Mn2RuNbO6 (R3)

Mn2RuNbO6 was modelled from Mn2FeNbO6 (R3) by replacing Fe by Ru.

How was it computed?
The geometry is from PBEsol (VASP, 520 eV cutoff) under symmetry constraints. Values from the machine-learned potential MACE-MPA-0 follow a separate relaxation.

Computing times, on virtual CPUs of a shared server
Method | k-points | One run
PBEsol (VASP) | 7×7×7 | 3.9 min on 4 CPUs
r2SCAN+rVV10 (VASP) | 7×7×7 | 7.3 min on 6 CPUs
MACE-MPA-0 | n/a | under 1 s on 1 CPU
One run is the wall time to compute the 10-atom cell from scratch, at fixed geometry with those k-points, plus any analysis of its bands, orbitals and charges, which differs between methods.

The density of states is a broadened average over interpolated bands, and can be 20% or more from the value at the Fermi level itself. PBEsol often misses the gap of magnetic compounds like this one. The formation energy's elemental references include antiferromagnetic fcc Mn. Bulk Mn2RuNbO6 was computed with parallel spins. At its relaxed geometry under PBEsol, one antiparallel start ends about 60 meV per magnetic atom lower, so the moment, gap and stability given are not the ground state's.

Where are the atoms?
{"space_group": "R3 (No. 146, hexagonal axes)", "abc_angstrom": [5.165, 5.165, 14.059], "angles": [90, 90, 120], "sites": [["O", "9b", 0.0087, 0.3742, 0.0465], ["O", "9b", 0.3464, 0.3073, 0.2109], ["Mn", "3a", 0, 0, 0.4965], ["Mn", "3a", 0, 0, 0.9952], ["Ru", "3a", 0, 0, 0.2904], ["Nb", "3a", 0, 0, 0.7876]]}

What is known of its stability?
At 0 K, MACE-MPA-0 finds no imaginary vibration in a supercell of 80 atoms.

What does the calculation predict?
Property | Method and value
Formation energy (eV/atom) | PBEsol gives −1.696
Spin moment per atom (μB) | PBEsol gives 0.90
Volume per atom (Å³) | PBEsol gives 10.83, MACE-MPA-0 gives 11.73
Bulk modulus (GPa) | MACE-MPA-0 gives 160
Density of states at E_F (states/eV per atom) | PBEsol gives 0.37

It has no band gap in PBEsol, and the states at the Fermi level are mainly Ru d and Mn d.